In2Al5P5Sb2 (R3m)

In2Al5P5Sb2 was built from In2Al5P5As2 (R3m; itself made from AlP by substitution) by replacing As by Sb.

The geometry is from r2SCAN (VASP, 520 eV cutoff) under symmetry constraints. Single-point runs followed with the hybrid HSE06 (VASP). Values from PBEsol (VASP) follow a separate relaxation.

Computing times, on virtual CPUs of a shared Intel Xeon server
Method | k-points | One run
r2SCAN (VASP) | 7×7×7 | 3.7 min on 8 CPUs
PBEsol (VASP) | 7×7×7 | 3.4 min on 4 CPUs
MS1 (VASP) | 7×7×7 | 5.3 min on 4 CPUs
HSE06 (VASP) | 4×4×4 | 19 min on 16 CPUs
One run is the wall time to compute the 14-atom cell from scratch, at fixed geometry with those k-points, plus any analysis of its bands, orbitals and charges, which differs between methods.

Spin-orbit coupling is left out of the properties listed below, though the crystal holds Sb. The formation energy's elemental references include orthorhombic P.

Property | r2SCAN | HSE06 | PBEsol
Band gap (eV) | 0.54 | 0.89 | 0.16
Formation energy (eV/atom) | −0.433 | n/a | −0.277
Volume per atom (Å³) | 24.39 | n/a | 24.22
Harmonic-mean electron mass (m_e) | 0.392 | n/a | n/a
Harmonic-mean hole mass (m_e) | 0.30 | n/a | n/a

In r2SCAN the gap is indirect; the valence edge is mainly Sb p; the conduction edge is mainly Al p and P s.

At 0 K, the machine-learned potential MACE-MPA-0 finds no imaginary vibration in a supercell of 56 atoms.

The crystal is trigonal (R3m). Its primitive cell in POSCAR format:
In2Al5P5Sb2
1.0
2.0478 3.5469 0
-2.0478 3.5469 0
0 -2.3646 23.5049
Al P Sb In
5 5 2 2
Direct
0.0035 0.0035 0.0104
0.2844 0.2844 0.8532
0.5652 0.5652 0.6956
0.855 0.855 0.565
0.1447 0.1447 0.434
0.8887 0.8887 0.666
0.1784 0.1784 0.535
0.4682 0.4682 0.4046
0.7523 0.7523 0.257
0.0368 0.0368 0.1104
0.322 0.322 0.9659
0.6029 0.6029 0.8088
0.4318 0.4318 0.2954
0.7162 0.7162 0.1487

In has 4 P at 2.53 to 2.57 Å.